Crystal record: ZnPb3Se4 (Pm-3m)

ZnPb3Se4 was derived from PbSe (Fm-3m) by replacing 25% of the Pb by Zn in an ordered pattern.

Method
The geometry is from r2SCAN (VASP, 450 eV cutoff) under symmetry constraints. Single-point runs followed with optB88-vdW (VASP). Values from PBEsol (GPAW) and the machine-learned potential MACE-MPA-0 follow a separate relaxation.

Computing times, on virtual CPUs of a shared Intel Xeon server
Method | k-points | One run
r2SCAN (VASP) | 6×6×6 | not given
PBEsol (GPAW) | 6×6×6 | 1.9 min on 2 CPUs
optB88-vdW (VASP) | 6×6×6 | not given
HSE06 (VASP) | 3×3×3 | not given
MACE-MPA-0 | n/a | under 1 s on 1 CPU
One run is the wall time to compute the 8-atom cell from scratch, at fixed geometry with those k-points, plus any analysis of its bands, orbitals and charges, which differs between methods.

A machine-learned potential finds that this structure, once disturbed, distorts and gains at least 106 meV per atom. Optical values are for the mean permittivity over polarisations, from direct transitions, broadened by 0.1 eV or more, and lack excitons, local fields and phonons. They have a k-mesh of their own (10×10×10), which can leave them a few per cent off. Free electrons have Gaussian fillings of 0.2 eV here, and an assumed damping of 0.1 eV. In tests on known metals, the reflectance of orange or red light was typically 5 points off, but up to 30 in coloured ones such as copper and gold. In tests on known crystals, the index and extinction at 193 nm were typically 0.1 off, and at times 0.6. The density of states is a broadened average over interpolated bands, and can be 20% or more from the value at the Fermi level itself.

Structure
The crystal is cubic (Pm-3m). Its primitive cell in POSCAR format:
ZnPb3Se4
1.0
0 -6.0146 0
0 0 6.0146
-6.0146 0 0
Se Zn Pb
4 1 3
Direct
0.5 0.5 0.5
0.5 0 0
0 0.5 0
0 0 0.5
0 0 0
0 0.5 0.5
0.5 0 0.5
0.5 0.5 0

Properties
Property | r2SCAN | PBEsol | MACE-MPA-0 | optB88-vdW
Formation energy (eV/atom) | −0.521 | −0.395 | −0.428 | n/a
Volume per atom (Å³) | 27.20 | 26.14 | 27.73 | n/a
Reflectance at 589 nm (%) | 48.7 | 52.5 | n/a | 51.4
Refractive index at 589 nm | 4.18 | 4.57 | n/a | 4.54
Extinction coefficient at 193 nm | 1.60 | 1.53 | n/a | 1.48
Bulk modulus (GPa) | n/a | n/a | 47 | n/a
Density of states within 0.4 eV of E_F (states/eV per atom) | 0.18 | 0.21 | n/a | 0.24

It has no band gap in r2SCAN, and the states at the Fermi level are mainly Se p and Pb s.

Stability
At 0 K, PBEsol finds it unstable, with imaginary vibration at the zone centre (down to 103i cm⁻¹).